Computed properties of GePSe3 (C2/m)

GePSe3 was derived from SnPS3 (C2/m) by replacing S by Se, then replacing Sn by Ge.

rev-vdW-DF2: plane-wave DFT (VASP), gave the structure
HSE06@PBE: hybrid DFT (GPAW), at the rev-vdW-DF2 geometry
TASK: meta-GGA DFT (GPAW), at the rev-vdW-DF2 geometry

Computing times, on virtual CPUs of a shared server
Method | k-points | One run
rev-vdW-DF2 (VASP) | 5×5×5 | not given
TASK (GPAW) | 5×5×5 | 3.6 min on 4 CPUs
HSE06@PBE (GPAW) | 3×3×3 | 2.5 min on 2 CPUs
One run is the wall time to compute the 10-atom cell from scratch, at fixed geometry with those k-points, plus any analysis of its bands, orbitals and charges, which differs between methods.

A machine-learned potential finds that this structure, once disturbed, distorts and gains at least 10 meV per atom. The HSE06@PBE k-mesh misses a band edge, which was reached by a step of 0.36 eV along the rev-vdW-DF2 bands. The formation energy's elemental references include orthorhombic P.

data_GePSe3
_symmetry_space_group_name_H-M 'C2/m'
_symmetry_Int_Tables_number 12
_cell_length_a 6.593
_cell_length_b 11.455
_cell_length_c 7.064
_cell_angle_alpha 90
_cell_angle_beta 107.25
_cell_angle_gamma 90
loop_
_atom_site_label
_atom_site_fract_x
_atom_site_fract_y
_atom_site_fract_z
P1 0.0527 0 0.1661
Se1 0.2406 0 0.7389
Se2 0.2448 0.1609 0.2644
Ge1 0 0.3328 0

Ge has 6 Se at 2.85 to 2.86 Å.

Property | Method and value
Band gap (eV) | rev-vdW-DF2 gives 0.63, HSE06@PBE gives 1.24, TASK gives 1.42
Formation energy (eV/atom) | rev-vdW-DF2 gives −0.132
Volume per atom (Å³) | rev-vdW-DF2 gives 25.48
Harmonic-mean electron mass (m_e) | rev-vdW-DF2 gives 0.196
Harmonic-mean hole mass (m_e) | rev-vdW-DF2 gives 0.42

In rev-vdW-DF2 the gap is indirect; the valence edge is mainly Se p and Ge s.